Relaxed structures: SrCaSb

Films of SrCaSb with (100) faces were cut to different thicknesses. Each has the bulk's composition, and bare surfaces. Indices refer to the conventional cell of the ordered crystal (I4/mmm). The in-plane lattice was held at the bulk's, and all atoms relaxed.

The (100) surface of SrCaSb (I4/mmm), 4.8 Å film, relaxed in r2SCAN:
12
Lattice="4.8927 0 0 0 17.3377 0 0 0 15.4141" pbc="T T F"
Ca 0 8.669 5.708
Sr 2.446 5.294 6.354
Sr 2.446 12.043 6.354
Ca 0 0 6.935
Sb 2.446 2.135 7.35
Sb 2.446 15.202 7.35
Sb 0 6.533 8.064
Sb 0 10.804 8.064
Ca 2.446 8.669 8.48
Sr 0 3.375 9.06
Sr 0 13.963 9.06
Ca 2.446 0 9.706

The (100) surface of SrCaSb (I4/mmm), 4.8 Å film, relaxed in PBEsol:
12
Lattice="4.8294 0 0 0 17.1513 0 0 0 15.4141" pbc="T T F"
Ca 0 8.576 5.731
Sr 2.415 5.244 6.367
Sr 2.415 11.908 6.367
Ca 0 0 6.927
Sb 2.415 2.108 7.34
Sb 2.415 15.043 7.34
Sb 0 6.468 8.074
Sb 0 10.684 8.074
Ca 2.415 8.576 8.487
Sr 0 3.332 9.047
Sr 0 13.819 9.047
Ca 2.415 0 9.683

The (100) surface of SrCaSb (I4/mmm), 7.2 Å film, relaxed in r2SCAN:
18
Lattice="4.8927 0 0 0 17.3377 0 0 0 17.8282" pbc="T T F"
Ca 0 0 5.949
Ca 0 8.669 6.31
Sb 2.446 2.135 6.607
Sr 2.446 5.381 6.639
Sr 2.446 11.957 6.639
Sb 2.446 15.202 6.607
Ca 2.446 0 8.914
Sr 0 2.883 8.914
Sb 0 6.435 8.914
Ca 2.446 8.669 8.914
Sb 0 10.903 8.914
Sr 0 14.454 8.914
Sb 2.446 2.135 11.221
Sr 2.446 5.381 11.189
Sr 2.446 11.957 11.189
Sb 2.446 15.202 11.221
Ca 0 8.669 11.518
Ca 0 0 11.879

The (100) surface of SrCaSb (I4/mmm), 7.2 Å film, relaxed in PBEsol:
18
Lattice="4.8294 0 0 0 17.1513 0 0 0 17.8282" pbc="T T F"
Ca 0 0 5.977
Ca 0 8.576 6.333
Sb 2.415 2.104 6.628
Sb 2.415 15.047 6.628
Sr 2.415 5.33 6.678
Sr 2.415 11.821 6.678
Ca 2.415 0 8.914
Sr 0 2.859 8.914
Sb 0 6.371 8.914
Ca 2.415 8.576 8.914
Sb 0 10.781 8.914
Sr 0 14.292 8.914
Sb 2.415 2.104 11.2
Sr 2.415 5.33 11.151
Sr 2.415 11.821 11.151
Sb 2.415 15.047 11.2
Ca 0 8.576 11.495
Ca 0 0 11.851

The (100) surface of SrCaSb (I4/mmm), 9.7 Å film, relaxed in r2SCAN:
24
Lattice="4.8927 0 0 0 17.3377 0 0 0 20.2422" pbc="T T F"
Ca 0 8.669 6.096
Ca 0 0 6.414
Sr 2.446 5.312 6.558
Sr 2.446 12.026 6.558
Sb 2.446 2.165 6.848
Sb 2.446 15.173 6.848
Sb 0 6.414 8.521
Sb 0 10.923 8.521
Ca 2.446 8.669 8.631
Sr 0 2.928 9.008
Sr 0 14.41 9.008
Ca 2.446 0 9.09
Sr 2.446 5.741 11.235
Ca 0 8.669 11.153
Sr 2.446 11.597 11.235
Ca 0 0 11.611
Sb 2.446 2.255 11.721
Sb 2.446 15.083 11.721
Sb 0 6.504 13.394
Sb 0 10.834 13.394
Sr 0 3.357 13.684
Sr 0 13.981 13.684
Ca 2.446 8.669 13.828
Ca 2.446 0 14.147

The (100) surface of SrCaSb (I4/mmm), 9.7 Å film, relaxed in PBEsol:
24
Lattice="4.8294 0 0 0 17.1513 0 0 0 20.2422" pbc="T T F"
Ca 0 8.576 6.123
Ca 0 0 6.459
Sr 2.415 5.262 6.609
Sr 2.415 11.889 6.609
Sb 2.415 2.132 6.901
Sb 2.415 15.019 6.901
Sb 0 6.342 8.561
Ca 2.415 8.576 8.636
Sb 0 10.81 8.561
Sr 0 2.918 9.046
Sr 0 14.233 9.046
Ca 2.415 0 9.127
Ca 0 8.576 11.115
Sr 2.415 5.657 11.196
Sr 2.415 11.494 11.196
Ca 0 0 11.606
Sb 2.415 2.234 11.681
Sb 2.415 14.917 11.681
Sb 0 6.444 13.341
Sb 0 10.708 13.341
Sr 0 3.313 13.633
Sr 0 13.838 13.633
Ca 2.415 8.576 13.783
Ca 2.415 0 14.119

The (100) surface of SrCaSb (I4/mmm), 12.1 Å film, relaxed in r2SCAN:
30
Lattice="4.8927 0 0 0 17.3377 0 0 0 22.6563" pbc="T T F"
Ca 0 0 6.09
Ca 0 8.669 6.24
Sb 2.446 2.192 6.596
Sr 2.446 5.388 6.629
Sr 2.446 11.949 6.629
Sb 2.446 15.146 6.596
Ca 2.446 0 8.821
Sb 0 6.431 8.811
Ca 2.446 8.669 8.842
Sb 0 10.907 8.811
Sr 0 2.91 8.856
Sr 0 14.428 8.856
Ca 0 0 11.328
Sb 2.446 2.257 11.328
Sr 2.446 5.591 11.328
Ca 0 8.669 11.328
Sr 2.446 11.746 11.328
Sb 2.446 15.081 11.328
Ca 2.446 0 13.835
Sr 0 2.91 13.8
Sb 0 6.431 13.845
Ca 2.446 8.669 13.815
Sb 0 10.907 13.845
Sr 0 14.428 13.8
Sr 2.446 5.388 16.027
Sr 2.446 11.949 16.027
Sb 2.446 2.192 16.06
Sb 2.446 15.146 16.06
Ca 0 8.669 16.416
Ca 0 0 16.566

The (100) surface of SrCaSb (I4/mmm), 12.1 Å film, relaxed in PBEsol:
30
Lattice="4.8294 0 0 0 17.1513 0 0 0 22.6563" pbc="T T F"
Ca 0 0 6.15
Ca 0 8.576 6.307
Sb 2.415 2.158 6.659
Sr 2.415 5.343 6.707
Sr 2.415 11.809 6.707
Sb 2.415 14.994 6.659
Sb 0 6.36 8.848
Sb 0 10.791 8.848
Ca 2.415 0 8.866
Sr 0 2.902 8.9
Ca 2.415 8.576 8.873
Sr 0 14.249 8.9
Ca 0 0 11.328
Sb 2.415 2.227 11.328
Sr 2.415 5.541 11.328
Ca 0 8.576 11.328
Sr 2.415 11.61 11.328
Sb 2.415 14.924 11.328
Ca 2.415 0 13.791
Sr 0 2.902 13.757
Sb 0 6.36 13.808
Ca 2.415 8.576 13.783
Sb 0 10.791 13.808
Sr 0 14.249 13.757
Sr 2.415 5.343 15.949
Sr 2.415 11.809 15.949
Sb 2.415 2.158 15.998
Sb 2.415 14.994 15.998
Ca 0 8.576 16.349
Ca 0 0 16.506
